Relaxed structures: MoGe2

In MoGe2, one Ge atom in 18 was replaced by Mn, Fe or Au. All runs used one cell of 27 atoms, in which the atoms and the lattice relaxed.

Mn substituting for Ge in MoGe2 (I4/mmm), 1 in 18, spin-polarized, relaxed in r2SCAN:
{"group": "I4mm", "cell": {"a": 9.933, "c": 8.25}, "sites": [["Ge", "2a", 0, 0, 0.6489], ["Ge", "8c", 0.1628, 0.1628, 0.1631], ["Ge", "8c", 0.1664, 0.1664, 0.8366], ["Ge", "8d", 0, 0.3301, 0.3394], ["Ge", "8d", 0, 0.3346, 0.6636], ["Mn", "2a", 0, 0, 0.3325], ["Mo", "2a", 0, 0, 0.9922], ["Mo", "8c", 0.1703, 0.1703, 0.5045], ["Mo", "8d", 0, 0.3343, 0.9995]]}

Mn substituting for Ge in MoGe2 (I4/mmm), 1 in 18, spin-polarized, relaxed in PBEsol:
{"group": "I4mm", "cell": {"a": 9.864, "c": 8.224}, "sites": [["Ge", "2a", 0, 0, 0.6486], ["Ge", "8c", 0.1615, 0.1615, 0.1649], ["Ge", "8c", 0.1666, 0.1666, 0.8366], ["Ge", "8d", 0, 0.3311, 0.3386], ["Ge", "8d", 0, 0.3342, 0.6633], ["Mn", "2a", 0, 0, 0.3342], ["Mo", "2a", 0, 0, 0.9947], ["Mo", "8c", 0.1692, 0.1692, 0.503], ["Mo", "8d", 0, 0.334, 0.9992]]}

Mn substituting for Ge in MoGe2 (I4/mmm), 1 in 18, spin-polarized, relaxed in r2SCAN+rVV10:
{"group": "I4mm", "cell": {"a": 9.905, "c": 8.229}, "sites": [["Ge", "2a", 0, 0, 0.649], ["Ge", "8c", 0.1629, 0.1629, 0.1634], ["Ge", "8c", 0.1664, 0.1664, 0.8365], ["Ge", "8d", 0, 0.3302, 0.3392], ["Ge", "8d", 0, 0.3345, 0.6638], ["Mn", "2a", 0, 0, 0.3321], ["Mo", "2a", 0, 0, 0.9927], ["Mo", "8c", 0.1702, 0.1702, 0.5043], ["Mo", "8d", 0, 0.3343, 0.9995]]}

Mn substituting for Ge in MoGe2 (I4/mmm), 1 in 18, spin-polarized, relaxed in HSE06:
{"group": "I4mm", "cell": {"a": 9.891, "c": 8.234}, "sites": [["Ge", "2a", 0, 0, 0.65], ["Ge", "8c", 0.1637, 0.1637, 0.1618], ["Ge", "8c", 0.1665, 0.1665, 0.8366], ["Ge", "8d", 0, 0.3297, 0.3398], ["Ge", "8d", 0, 0.3349, 0.6637], ["Mn", "2a", 0, 0, 0.332], ["Mo", "2a", 0, 0, 0.9906], ["Mo", "8c", 0.1708, 0.1708, 0.5054], ["Mo", "8d", 0, 0.3345, 0.9996]]}

Fe substituting for Ge in MoGe2 (I4/mmm), 1 in 18, spin-polarized, relaxed in r2SCAN:
{"group": "I4mm", "cell": {"a": 9.929, "c": 8.223}, "sites": [["Fe", "2a", 0, 0, 0.3364], ["Ge", "2a", 0, 0, 0.6501], ["Ge", "8c", 0.1621, 0.1621, 0.1645], ["Ge", "8c", 0.1665, 0.1665, 0.8371], ["Ge", "8d", 0, 0.3314, 0.3383], ["Ge", "8d", 0, 0.334, 0.6627], ["Mo", "2a", 0, 0, 0.9969], ["Mo", "8c", 0.1688, 0.1688, 0.5024], ["Mo", "8d", 0, 0.3341, 0.999]]}

Fe substituting for Ge in MoGe2 (I4/mmm), 1 in 18, spin-polarized, relaxed in PBEsol:
{"group": "I4mm", "cell": {"a": 9.862, "c": 8.208}, "sites": [["Fe", "2a", 0, 0, 0.3385], ["Ge", "2a", 0, 0, 0.6494], ["Ge", "8c", 0.1608, 0.1608, 0.1661], ["Ge", "8c", 0.1667, 0.1667, 0.8367], ["Ge", "8d", 0, 0.3318, 0.3376], ["Ge", "8d", 0, 0.3338, 0.6627], ["Mo", "2a", 0, 0, 0.9979], ["Mo", "8c", 0.1684, 0.1684, 0.5014], ["Mo", "8d", 0, 0.334, 0.999]]}

Fe substituting for Ge in MoGe2 (I4/mmm), 1 in 18, spin-polarized, relaxed in r2SCAN+rVV10:
{"group": "I4mm", "cell": {"a": 9.9, "c": 8.203}, "sites": [["Fe", "2a", 0, 0, 0.3364], ["Ge", "2a", 0, 0, 0.6505], ["Ge", "8c", 0.1621, 0.1621, 0.1647], ["Ge", "8c", 0.1666, 0.1666, 0.8369], ["Ge", "8d", 0, 0.3314, 0.3381], ["Ge", "8d", 0, 0.334, 0.6629], ["Mo", "2a", 0, 0, 0.9968], ["Mo", "8c", 0.1688, 0.1688, 0.5023], ["Mo", "8d", 0, 0.3341, 0.9991]]}

Fe substituting for Ge in MoGe2 (I4/mmm), 1 in 18, spin-polarized, relaxed in HSE06:
{"group": "I4mm", "cell": {"a": 9.884, "c": 8.199}, "sites": [["Fe", "2a", 0, 0, 0.337], ["Ge", "2a", 0, 0, 0.6521], ["Ge", "8c", 0.1628, 0.1628, 0.1633], ["Ge", "8c", 0.1666, 0.1666, 0.8372], ["Ge", "8d", 0, 0.3315, 0.3386], ["Ge", "8d", 0, 0.3342, 0.6628], ["Mo", "2a", 0, 0, 0.9957], ["Mo", "8c", 0.1688, 0.1688, 0.5028], ["Mo", "8d", 0, 0.3342, 0.9992]]}

Au substituting for Ge in MoGe2 (I4/mmm), 1 in 18, relaxed in r2SCAN:
{"group": "I4mm", "cell": {"a": 9.961, "c": 8.288}, "sites": [["Au", "2a", 0, 0, 0.3289], ["Ge", "2a", 0, 0, 0.6499], ["Ge", "8c", 0.1631, 0.1631, 0.1633], ["Ge", "8c", 0.1666, 0.1666, 0.8361], ["Ge", "8d", 0, 0.3305, 0.3404], ["Ge", "8d", 0, 0.3348, 0.6634], ["Mo", "2a", 0, 0, 0.9856], ["Mo", "8c", 0.1725, 0.1725, 0.5052], ["Mo", "8d", 0, 0.334, 0.0005]]}

Au substituting for Ge in MoGe2 (I4/mmm), 1 in 18, relaxed in PBEsol:
{"group": "I4mm", "cell": {"a": 9.897, "c": 8.273}, "sites": [["Au", "2a", 0, 0, 0.3293], ["Ge", "2a", 0, 0, 0.6502], ["Ge", "8c", 0.1629, 0.1629, 0.1636], ["Ge", "8c", 0.1667, 0.1667, 0.8358], ["Ge", "8d", 0, 0.3308, 0.3401], ["Ge", "8d", 0, 0.3348, 0.6637], ["Mo", "2a", 0, 0, 0.9861], ["Mo", "8c", 0.1722, 0.1722, 0.505], ["Mo", "8d", 0, 0.3339, 0.0004]]}

Au substituting for Ge in MoGe2 (I4/mmm), 1 in 18, relaxed in r2SCAN+rVV10:
{"group": "I4mm", "cell": {"a": 9.931, "c": 8.267}, "sites": [["Au", "2a", 0, 0, 0.3289], ["Ge", "2a", 0, 0, 0.6501], ["Ge", "8c", 0.163, 0.163, 0.1635], ["Ge", "8c", 0.1666, 0.1666, 0.8359], ["Ge", "8d", 0, 0.3306, 0.3402], ["Ge", "8d", 0, 0.3348, 0.6636], ["Mo", "2a", 0, 0, 0.9856], ["Mo", "8c", 0.1724, 0.1724, 0.5051], ["Mo", "8d", 0, 0.334, 0.0005]]}

Au substituting for Ge in MoGe2 (I4/mmm), 1 in 18, relaxed in HSE06:
{"group": "I4mm", "cell": {"a": 9.907, "c": 8.265}, "sites": [["Au", "2a", 0, 0, 0.3296], ["Ge", "2a", 0, 0, 0.6508], ["Ge", "8c", 0.1626, 0.1626, 0.1628], ["Ge", "8c", 0.1669, 0.1669, 0.8362], ["Ge", "8d", 0, 0.3304, 0.3405], ["Ge", "8d", 0, 0.3349, 0.6634], ["Mo", "2a", 0, 0, 0.9847], ["Mo", "8c", 0.1721, 0.1721, 0.5054], ["Mo", "8d", 0, 0.3339, 0.0004]]}
